Relaxed structures: SnPt2S2Se4

One point defect at a time was put into SnPt2S2Se4: Se vacancy (site 1 of 4); Se vacancy (site 2 of 4); Sn-on-Pt antisite (next to 6 Se). The perfect cell has 36 atoms. Its lattice was held, and the atoms relaxed.

SnPt2S2Se4 (Cm), relaxed in r2SCAN+D3(BJ):
{"group": "Cm", "cell": {"a": 19.132, "b": 3.698, "c": 5.64, "beta": 90.68}, "sites": [["Pt", "2a", 0.1678, 0.5, 0.9925], ["Pt", "2a", 0.3346, 0, 0.0035], ["S", "2a", 0.381, 0.5, 0.7775], ["S", "2a", 0.438, 0, 0.2511], ["Se", "2a", 0.0593, 0.5, 0.7336], ["Se", "2a", 0.1192, 0, 0.242], ["Se", "2a", 0.2244, 0, 0.7628], ["Se", "2a", 0.2789, 0.5, 0.2318], ["Sn", "2a", 0.4967, 0.5, 0.0052]]}

SnPt2S2Se4 (Cm), relaxed in rVV10:
{"group": "Cm", "cell": {"a": 19.677, "b": 3.797, "c": 5.452, "beta": 90.67}, "sites": [["Pt", "2a", 0.1653, 0.5, 0.9954], ["Pt", "2a", 0.3321, 0, 0.0093], ["S", "2a", 0.0626, 0.5, 0.7359], ["S", "2a", 0.1194, 0, 0.2317], ["Se", "2a", 0.2212, 0, 0.7567], ["Se", "2a", 0.2751, 0.5, 0.2501], ["Se", "2a", 0.3803, 0.5, 0.7475], ["Se", "2a", 0.4402, 0, 0.2798], ["Sn", "2a", 0.0039, 0, 0.9937]]}

A neutral Se vacancy (site 1 of 4) in SnPt2S2Se4 (Cm), 36-atom cell, relaxed in r2SCAN+D3(BJ):
35
Lattice="-0.0312 -7.3963 5.64 0.0312 -7.3963 -5.64 9.5657 1.8491 -0.0602" pbc="T T T"
S 2.288 -7.409 -4.444
Se 5.318 -5.608 -4.368
Se 8.459 -3.796 -4.161
S 1.239 -5.607 -1.485
S 1.184 -9.26 -1.41
Se 7.323 -9.221 -1.364
Se 7.307 -5.574 -1.386
Se 7.327 -1.818 -1.354
Se 4.27 -11.093 -1.319
Se 4.258 -7.403 -1.318
Se 4.254 -3.7 -1.335
S 1.112 -1.867 -1.344
Sn 0.11 -3.848 -0.152
Pt 3.177 -12.941 -0.059
Pt 3.149 -1.843 -0.067
Sn 0.071 -11.069 0.039
Pt 6.376 -11.114 0.027
Pt 3.171 -9.249 -0.031
Sn 0.062 -7.422 -0.018
Pt 6.355 -7.396 0.049
Pt 3.177 -5.553 -0.04
Pt 6.364 -3.681 0.01
Pt 6.383 -0.005 0.011
S 2.255 -7.397 1.238
S 2.245 -3.698 1.237
S 2.285 -11.078 1.276
Se 5.263 -9.257 1.334
Se 5.257 -5.53 1.332
Se 5.276 -1.8 1.256
Se 8.403 -7.382 1.51
Se 8.411 -3.618 1.463
Se 3.943 -7.391 4.109
S 1.16 -5.434 4.168
Se 7.291 -5.585 4.293
Sn 0.084 -7.242 5.457

A neutral Se vacancy (site 1 of 4) in SnPt2S2Se4 (Cm), 36-atom cell, relaxed in rVV10:
35
Lattice="-0.0317 -7.5934 5.4519 0.0317 -7.5934 -5.4519 9.8381 1.8983 -0.0574" pbc="T T T"
S 2.362 -7.605 -4.249
Se 5.451 -5.748 -4.152
Se 8.684 -3.892 -3.953
S 1.289 -5.752 -1.496
S 1.228 -9.503 -1.436
Se 7.514 -9.454 -1.387
Se 7.507 -5.728 -1.395
Se 4.378 -3.808 -1.351
S 1.159 -1.922 -1.376
Se 7.522 -1.86 -1.356
Se 4.39 -11.379 -1.346
Se 4.375 -7.598 -1.324
Pt 3.262 -13.286 -0.074
Sn 0.128 -3.956 -0.148
Pt 3.232 -1.892 -0.078
Sn 0.075 -11.359 0.018
Pt 6.554 -11.408 0.029
Pt 3.257 -9.498 -0.027
Sn 0.076 -7.622 -0.013
Pt 3.269 -5.699 -0.022
Pt 6.546 -3.776 0.028
Pt 6.511 -0.001 -0.001
Pt 6.532 -7.594 0.066
S 2.357 -11.389 1.271
S 2.335 -7.6 1.283
S 2.331 -3.777 1.25
Se 5.409 -1.847 1.289
Se 5.404 -9.508 1.364
Se 5.404 -5.677 1.371
Se 8.63 -7.587 1.541
Se 8.633 -3.715 1.506
Se 4.145 -7.59 3.931
S 1.203 -5.594 3.944
Se 7.478 -5.738 4.089
Sn 0.093 -7.44 5.262

A neutral Se vacancy (site 2 of 4) in SnPt2S2Se4 (Cm), 36-atom cell, relaxed in r2SCAN+D3(BJ):
35
Lattice="-0.0312 -7.3963 5.64 0.0312 -7.3963 -5.64 9.5657 1.8491 -0.0602" pbc="T T T"
S 2.292 -7.394 -4.401
Se 5.314 -5.547 -4.327
Se 8.438 -7.401 -4.177
S 1.178 -9.21 -1.417
Se 7.291 -9.207 -1.417
S 1.161 -5.582 -1.424
S 1.19 -1.853 -1.428
Se 7.289 -1.882 -1.421
Se 4.23 -11.092 -1.338
Se 4.277 -7.387 -1.336
Se 4.262 -3.71 -1.346
Pt 3.171 -5.547 -0.05
Pt 3.164 -12.944 -0.031
Sn 0.047 -11.097 -0.039
Pt 6.351 -11.08 -0.004
Pt 3.178 -9.247 -0.033
Pt 6.338 -7.367 0.013
Sn 0.048 -3.694 -0.042
Pt 6.332 -3.72 0.002
Pt 3.162 -1.849 -0.043
Pt 6.351 -0.018 0.003
Sn 0.197 -7.394 0.1
S 2.252 -11.1 1.239
S 2.262 -3.7 1.225
Se 5.239 -9.306 1.336
S 2.357 -7.393 1.302
Se 5.291 -5.538 1.25
Se 5.23 -1.805 1.331
Se 8.399 -7.338 1.392
Se 8.393 -3.751 1.387
Se 8.401 -11.093 1.458
S 1.17 -5.546 4.224
Se 7.255 -5.55 4.231
Se 4.209 -7.396 4.31
Sn 0.018 -7.4 5.619

A neutral Se vacancy (site 2 of 4) in SnPt2S2Se4 (Cm), 36-atom cell, relaxed in rVV10:
35
Lattice="-0.0317 -7.5934 5.4519 0.0317 -7.5934 -5.4519 9.8381 1.8983 -0.0574" pbc="T T T"
S 2.36 -7.593 -4.182
Se 5.451 -5.695 -4.083
Se 8.665 -7.592 -3.947
Se 8.653 -3.806 -3.947
S 1.238 -9.49 -1.457
S 1.225 -5.706 -1.476
Se 7.492 -9.481 -1.423
Se 4.408 -7.609 -1.38
Se 4.399 -3.779 -1.383
S 1.235 -1.888 -1.442
Se 7.49 -1.906 -1.425
Se 4.351 -11.403 -1.343
Pt 3.268 -5.69 -0.092
Pt 3.248 -13.29 -0.009
Sn 0.054 -11.402 -0.027
Pt 6.521 -11.385 0.027
Pt 3.261 -9.507 -0.039
Sn 0.212 -7.592 0.04
Pt 6.519 -7.587 -0.004
Sn 0.064 -3.783 -0.041
Pt 6.517 -3.795 -0.008
Pt 3.246 -1.887 -0.037
Sn 0.055 -0.002 -0.006
Pt 6.523 -0.009 0.033
Se 5.448 -5.687 1.225
S 2.348 -3.807 1.22
S 2.32 -11.392 1.264
S 2.419 -7.582 1.274
Se 5.367 -9.553 1.374
Se 8.617 -7.52 1.386
Se 8.621 -3.861 1.382
Se 5.362 -1.849 1.374
S 1.217 -5.698 4.033
Se 7.445 -5.696 4.05
Se 4.328 -7.583 4.121

A neutral Sn-on-Pt antisite (next to 6 Se) in SnPt2S2Se4 (Cm), 36-atom cell, relaxed in r2SCAN+D3(BJ):
36
Lattice="-0.0312 -7.3963 5.64 0.0312 -7.3963 -5.64 9.5657 1.8491 -0.0602" pbc="T T T"
S 2.289 -7.391 -4.385
Se 5.226 -5.416 -4.23
Se 8.632 -7.403 -4.059
S 1.211 -5.552 -1.452
Se 7.347 -1.951 -1.504
S 1.219 -9.252 -1.428
Se 7.294 -9.245 -1.418
Se 7.291 -5.551 -1.429
S 1.17 -1.848 -1.415
Se 4.226 -11.095 -1.319
Se 4.239 -7.405 -1.343
Se 4.218 -3.693 -1.336
Sn 0.069 -7.397 -0.062
Pt 3.162 -5.555 -0.052
Pt 3.156 -12.934 -0.017
Sn 0.07 -11.093 -0.042
Pt 6.352 -11.079 0.004
Pt 3.161 -9.241 -0.03
Pt 6.357 -7.396 -0.009
Sn 0.064 -3.714 -0.049
Pt 6.346 -3.712 -0.012
Pt 3.143 -1.855 -0.026
Sn 6.402 0 0.066
S 2.253 -7.392 1.229
S 2.256 -3.724 1.234
S 2.252 -11.078 1.255
Se 5.27 -9.233 1.309
Se 5.262 -5.555 1.296
Se 8.429 -11.106 1.432
Se 8.425 -7.389 1.432
Se 8.423 -3.688 1.415
Se 5.185 -1.986 1.395
Se 7.319 -5.439 4.146
S 1.177 -5.538 4.213
Se 4.09 -7.393 4.259
Sn 0.035 -7.382 5.608

A neutral Sn-on-Pt antisite (next to 6 Se) in SnPt2S2Se4 (Cm), 36-atom cell, relaxed in rVV10:
36
Lattice="-0.0317 -7.5934 5.4519 0.0317 -7.5934 -5.4519 9.8381 1.8983 -0.0574" pbc="T T T"
S 2.357 -7.591 -4.185
Se 5.358 -5.557 -4.014
Se 8.878 -7.601 -3.844
S 1.257 -5.703 -1.481
Se 7.551 -2.007 -1.518
S 1.269 -9.501 -1.445
Se 7.494 -9.488 -1.423
Se 4.362 -7.604 -1.358
Se 7.491 -5.705 -1.436
Se 4.339 -3.791 -1.356
S 1.217 -1.896 -1.443
Se 4.344 -11.391 -1.332
Sn 0.082 -7.593 -0.067
Pt 3.249 -5.703 -0.058
Sn 0.081 -3.817 -0.061
Pt 3.241 -13.28 -0.018
Sn 0.082 -11.388 -0.04
Pt 6.529 -11.375 0.014
Pt 3.248 -9.487 -0.027
Pt 6.535 -7.593 0.007
Pt 6.525 -3.811 -0.004
Pt 3.23 -1.903 -0.033
Sn 6.582 0 0.078
S 2.32 -7.587 1.239
S 2.331 -3.82 1.238
S 2.325 -11.374 1.27
Se 5.41 -9.479 1.341
Se 5.4 -5.701 1.323
Se 8.657 -3.775 1.436
Se 5.318 -2.043 1.42
Se 8.66 -11.415 1.452
Se 8.656 -7.584 1.46
Se 7.518 -5.58 3.943
S 1.221 -5.679 3.998
Se 4.21 -7.587 4.053
Sn 0.051 -7.576 5.407
